Relaxed structures: La6IrO12

Biaxial strain was applied to La6IrO12 in the (0001) plane. Positive strain is tensile. Indices refer to the conventional cell of the ordered crystal (R-3). The atoms and the rest of the lattice relaxed, so that the only stress is the imposed one.

La6IrO12 (R-3), spin-polarized, relaxed in r2SCAN (VASP):
{"group": "R-3", "cell": {"a": 10.302, "c": 9.924}, "sites": [["Ir", "3a", 0, 0, 0], ["La", "18f", 0.0476, 0.792, 0.6486], ["O", "18f", 0.0374, 0.8095, 0.4049], ["O", "18f", 0.0424, 0.8641, 0.8937]]}

La6IrO12 (R-3), spin-polarized, relaxed in LDA (Quantum ESPRESSO):
{"group": "R-3", "cell": {"a": 10.152, "c": 9.768}, "sites": [["Ir", "3a", 0, 0, 0], ["La", "18f", 0.0486, 0.7921, 0.6492], ["O", "18f", 0.0392, 0.811, 0.4055], ["O", "18f", 0.0427, 0.8631, 0.8939]]}

La6IrO12 (R-3), +1% biaxial strain in the (0001) plane, spin-polarized, relaxed in r2SCAN (VASP):
{"group": "R-3", "cell": {"a": 10.405, "c": 9.842}, "sites": [["Ir", "3a", 0, 0, 0], ["La", "18f", 0.0469, 0.7921, 0.6492], ["O", "18f", 0.0363, 0.8089, 0.4039], ["O", "18f", 0.0408, 0.8639, 0.8934]]}

La6IrO12 (R-3), +1% biaxial strain in the (0001) plane, spin-polarized, relaxed in PBEsol (VASP):
{"group": "R-3", "cell": {"a": 10.324, "c": 9.762}, "sites": [["Ir", "3a", 0, 0, 0], ["La", "18f", 0.0473, 0.792, 0.6491], ["O", "18f", 0.0373, 0.8098, 0.4041], ["O", "18f", 0.0407, 0.8624, 0.8934]]}

La6IrO12 (R-3), +2% biaxial strain in the (0001) plane, spin-polarized, relaxed in r2SCAN (VASP):
{"group": "R-3", "cell": {"a": 10.508, "c": 9.764}, "sites": [["Ir", "3a", 0, 0, 0], ["La", "18f", 0.0462, 0.7923, 0.6496], ["O", "18f", 0.0354, 0.8082, 0.403], ["O", "18f", 0.0392, 0.8639, 0.8931]]}

La6IrO12 (R-3), +2% biaxial strain in the (0001) plane, spin-polarized, relaxed in PBEsol (VASP):
{"group": "R-3", "cell": {"a": 10.426, "c": 9.684}, "sites": [["Ir", "3a", 0, 0, 0], ["La", "18f", 0.0465, 0.7922, 0.6496], ["O", "18f", 0.0363, 0.8091, 0.4032], ["O", "18f", 0.0391, 0.8624, 0.8931]]}

La6IrO12 (R-3), +3% biaxial strain in the (0001) plane, spin-polarized, relaxed in r2SCAN (VASP):
{"group": "R-3", "cell": {"a": 10.611, "c": 9.689}, "sites": [["Ir", "3a", 0, 0, 0], ["La", "18f", 0.0455, 0.7925, 0.65], ["O", "18f", 0.0344, 0.8074, 0.4023], ["O", "18f", 0.0376, 0.8639, 0.8926]]}

La6IrO12 (R-3), +3% biaxial strain in the (0001) plane, spin-polarized, relaxed in PBEsol (VASP):
{"group": "R-3", "cell": {"a": 10.529, "c": 9.61}, "sites": [["Ir", "3a", 0, 0, 0], ["La", "18f", 0.0457, 0.7923, 0.65], ["O", "18f", 0.0353, 0.8084, 0.4023], ["O", "18f", 0.0373, 0.8624, 0.8926]]}

La6IrO12 (R-3), +3% biaxial strain in the (0001) plane, spin-polarized, relaxed in LDA (Quantum ESPRESSO):
{"group": "R-3", "cell": {"a": 10.457, "c": 9.536}, "sites": [["Ir", "3a", 0, 0, 0], ["La", "18f", 0.0465, 0.7924, 0.6503], ["O", "18f", 0.0362, 0.8093, 0.4022], ["O", "18f", 0.0382, 0.8629, 0.8933]]}

La6IrO12 (R-3), +3% biaxial strain in the (0001) plane, other dimensions held, spin-polarized, relaxed in r2SCAN (VASP):
{"group": "R-3", "cell": {"a": 10.611, "c": 9.925}, "sites": [["Ir", "3a", 0, 0, 0], ["La", "18f", 0.0455, 0.7921, 0.6491], ["O", "18f", 0.0342, 0.8063, 0.404], ["O", "18f", 0.0366, 0.8632, 0.8935]]}

La6IrO12 (R-3), +3% biaxial strain in the (0001) plane, other dimensions held, spin-polarized, relaxed in PBEsol (VASP):
{"group": "R-3", "cell": {"a": 10.529, "c": 9.845}, "sites": [["Ir", "3a", 0, 0, 0], ["La", "18f", 0.0455, 0.7919, 0.649], ["O", "18f", 0.0351, 0.8073, 0.4042], ["O", "18f", 0.0363, 0.8616, 0.8934]]}
